Relaxed structures: TaVO5

In TaVO5, one O atom in 20 (site 3 of 4) was replaced by C or Ge. All runs used one cell of 28 atoms, in which the atoms and the lattice relaxed.

TaVO5 (Pnma), relaxed in BEEF-vdW (VASP):
{"group": "Pnma", "cell": {"a": 12.032, "b": 5.605, "c": 7.041}, "sites": [["O", "4a", 0, 0, 0], ["O", "4c", 0.0773, 0.75, 0.6779], ["O", "4c", 0.2037, 0.25, 0.0268], ["O", "8d", 0.1238, 0.5005, 0.342], ["Ta", "4c", 0.0584, 0.25, 0.1569], ["V", "4c", 0.1549, 0.75, 0.4704]]}

C substituting for O (site 3 of 4) in TaVO5 (Pnma), 1 in 20, spin-polarized, relaxed in HSE06 (our DFT code):
28
Lattice="0 5.5454 0 0.0154 0 7.0017 11.9688 0 0.0264" pbc="T T T"
O 11.939 2.777 0.084
O 11.939 5.541 0.084
O 2.388 1.386 0.232
V 7.821 4.159 0.215
Ta 0.682 1.386 1.142
C 5.118 1.386 1.101
O 7.52 2.788 1.137
O 7.52 5.53 1.137
O 11.062 1.386 2.337
O 1.457 2.788 2.44
O 1.457 5.53 2.44
Ta 6.811 1.386 2.484
V 1.849 4.159 3.321
O 8.528 1.386 3.403
O 6.022 0.003 3.494
O 6.022 2.77 3.494
O 3.545 4.159 3.633
V 10.197 1.386 3.792
Ta 5.268 4.159 4.578
O 10.572 0.011 4.663
O 10.572 2.762 4.663
O 0.959 4.159 4.783
O 4.433 2.79 5.796
O 6.821 4.159 5.836
O 4.433 5.528 5.796
Ta 11.298 4.159 5.965
V 4.01 1.386 6.619
O 9.492 4.159 6.747

C substituting for O (site 3 of 4) in TaVO5 (Pnma), 1 in 20, spin-polarized, relaxed in PBEsol (our DFT code):
28
Lattice="0 5.5624 0 0.0062 0 7.0189 11.9892 0 0.0106" pbc="T T T"
O 11.965 2.784 0.069
O 11.965 5.559 0.069
V 7.833 4.172 0.202
O 2.406 1.391 0.264
C 5.16 1.391 1.077
O 7.523 2.786 1.13
O 7.523 5.558 1.13
Ta 0.68 1.391 1.154
O 11.066 1.391 2.312
Ta 6.811 1.391 2.469
O 1.439 2.786 2.452
O 1.439 5.557 2.452
V 1.839 4.172 3.334
O 8.532 1.391 3.404
O 6.015 0.003 3.485
O 6.015 2.778 3.485
O 3.545 4.172 3.637
V 10.209 1.391 3.787
Ta 5.27 4.172 4.577
O 10.59 2.782 4.663
O 10.59 5.562 4.663
O 0.962 4.172 4.816
O 4.441 2.81 5.804
O 6.83 4.172 5.821
O 4.441 5.534 5.804
Ta 11.311 4.172 5.962
V 4.012 1.391 6.627
O 9.505 4.172 6.757

C substituting for O (site 3 of 4) in TaVO5 (Pnma), 1 in 20, spin-polarized, relaxed in r2SCAN (our DFT code):
28
Lattice="0 5.5603 0 0.0078 0 7.01 11.9822 0 0.0134" pbc="T T T"
O 11.954 2.785 0.07
O 11.954 5.556 0.07
O 2.381 1.39 0.237
V 7.84 4.17 0.212
C 5.126 1.39 1.103
O 7.545 2.786 1.145
O 7.545 5.554 1.145
Ta 0.667 1.39 1.151
O 11.022 1.39 2.282
Ta 6.813 1.39 2.476
O 1.426 2.784 2.455
O 1.426 5.556 2.455
V 1.847 4.17 3.328
O 8.517 1.39 3.446
O 6.024 0.002 3.494
O 6.024 2.778 3.494
O 3.558 4.17 3.597
V 10.204 1.39 3.777
O 10.613 0 4.639
O 10.613 2.781 4.639
Ta 5.269 4.17 4.574
O 0.999 4.17 4.825
O 4.415 2.805 5.787
O 6.817 4.17 5.838
O 4.415 5.535 5.787
Ta 11.318 4.17 5.951
V 3.997 1.39 6.618
O 9.505 4.17 6.734

C substituting for O (site 3 of 4) in TaVO5 (Pnma), 1 in 20, spin-polarized, relaxed in BEEF-vdW (VASP):
28
Lattice="0 5.6162 0 0.0053 0 7.0765 12.1231 0 0.0089" pbc="T T T"
O 12.098 2.812 0.063
O 12.098 5.612 0.063
O 2.406 1.404 0.242
V 7.936 4.212 0.204
C 5.18 1.404 1.118
O 7.617 2.813 1.142
O 7.617 5.611 1.142
Ta 0.674 1.404 1.155
O 11.159 1.404 2.302
Ta 6.877 1.404 2.496
O 1.451 2.813 2.476
O 1.451 5.612 2.476
V 1.872 4.212 3.361
O 6.087 0.003 3.521
O 8.604 1.404 3.462
O 6.087 2.805 3.521
O 3.608 4.212 3.638
V 10.31 1.404 3.806
Ta 5.33 4.212 4.617
O 10.719 0 4.683
O 10.719 2.808 4.683
O 1.001 4.212 4.869
O 4.487 2.836 5.856
O 6.92 4.212 5.864
O 4.487 5.588 5.856
Ta 11.444 4.212 6.005
V 4.045 1.404 6.69
O 9.632 4.212 6.818

Ge substituting for O (site 3 of 4) in TaVO5 (Pnma), 1 in 20, spin-polarized, relaxed in HSE06 (our DFT code):
28
Lattice="0 5.5889 0 0.2831 0 6.8371 12.1142 0 0.4864" pbc="T T T"
V 7.834 4.192 0.467
O 12.005 2.825 0.637
O 12.005 5.559 0.637
Ta 0.848 1.397 0.92
O 7.388 0.045 1.308
O 7.388 2.75 1.308
O 2.11 0.136 2.037
O 2.11 2.658 2.037
Ge 3.566 1.397 2.208
Ta 7.241 1.397 2.744
O 11.736 1.397 2.987
V 2.14 4.192 3.159
O 8.944 1.397 3.453
O 6.343 0.044 3.714
O 6.343 2.75 3.714
O 3.907 4.192 3.821
V 10.559 1.397 4.189
O 0.946 4.192 4.582
Ta 5.53 4.192 4.704
O 10.747 0.042 5.114
O 10.747 2.753 5.114
O 7.351 4.192 5.846
O 4.941 2.851 6.108
O 4.941 5.532 6.108
O 2.412 1.397 6.291
Ta 11.66 4.192 6.292
V 4.138 1.397 6.385
O 9.798 4.192 7.13

Ge substituting for O (site 3 of 4) in TaVO5 (Pnma), 1 in 20, spin-polarized, relaxed in PBEsol (our DFT code):
28
Lattice="0 5.5863 0 0.2458 0 6.8013 12.0921 0 0.4186" pbc="T T T"
V 7.833 4.19 0.38
O 12.056 2.826 0.513
O 12.056 5.553 0.513
Ta 0.828 1.397 0.936
O 7.355 0.047 1.209
O 7.355 2.747 1.209
O 2.08 0.093 2.123
O 2.08 2.7 2.123
Ge 3.581 1.397 2.343
Ta 7.154 1.397 2.636
O 11.666 1.397 2.839
V 2.145 4.19 3.168
O 8.815 1.397 3.416
O 6.204 0.041 3.585
O 6.204 2.752 3.585
O 3.785 4.19 3.853
V 10.483 1.397 4.081
O 0.965 4.19 4.463
Ta 5.531 4.19 4.672
O 10.722 0.015 5.012
O 10.722 2.778 5.012
O 7.322 4.19 5.672
O 4.942 2.848 6.079
Ta 11.578 4.19 6.145
O 4.942 5.531 6.079
O 2.47 1.397 6.317
V 4.165 1.397 6.471
O 9.78 4.19 7.064

Ge substituting for O (site 3 of 4) in TaVO5 (Pnma), 1 in 20, spin-polarized, relaxed in r2SCAN (our DFT code):
28
Lattice="0 5.5972 0 0.2751 0 6.8126 12.0822 0 0.4718" pbc="T T T"
V 7.805 4.198 0.433
O 11.989 2.825 0.613
O 11.989 5.571 0.613
Ta 0.856 1.399 0.924
O 7.313 0.051 1.249
O 7.313 2.747 1.249
O 2.109 0.123 2.045
O 2.109 2.675 2.045
Ge 3.569 1.399 2.263
Ta 7.189 1.399 2.69
O 11.724 1.399 2.975
V 2.138 4.198 3.153
O 8.903 1.399 3.38
O 6.295 0.046 3.671
O 6.295 2.753 3.671
O 3.869 4.198 3.841
V 10.508 1.399 4.159
O 0.937 4.198 4.542
Ta 5.528 4.198 4.689
O 10.681 0.029 5.095
O 10.681 2.77 5.095
O 7.374 4.198 5.736
O 4.964 2.854 6.111
O 4.964 5.541 6.111
O 2.439 1.399 6.269
Ta 11.61 4.198 6.253
V 4.16 1.399 6.424
O 9.777 4.198 7.156

Ge substituting for O (site 3 of 4) in TaVO5 (Pnma), 1 in 20, spin-polarized, relaxed in BEEF-vdW (VASP):
28
Lattice="0 5.6477 0 0.2671 0 6.8744 12.2817 0 0.4538" pbc="T T T"
V 7.965 4.236 0.408
O 12.216 2.851 0.558
O 12.216 5.621 0.558
Ta 0.829 1.412 0.944
O 7.479 0.051 1.248
O 7.479 2.773 1.248
O 2.105 0.103 2.109
O 2.105 2.721 2.109
Ge 3.615 1.412 2.348
Ta 7.298 1.412 2.696
O 11.855 1.412 2.918
V 2.18 4.236 3.2
O 8.98 1.412 3.464
O 6.345 0.043 3.656
O 6.345 2.781 3.656
O 3.901 4.236 3.882
V 10.656 1.412 4.166
O 0.981 4.236 4.56
Ta 5.615 4.236 4.718
O 10.885 0.016 5.099
O 10.885 2.808 5.099
O 7.48 4.236 5.762
O 5.036 2.88 6.15
O 5.036 5.591 6.15
Ta 11.791 4.236 6.256
O 2.501 1.412 6.388
V 4.232 1.412 6.513
O 9.952 4.236 7.188
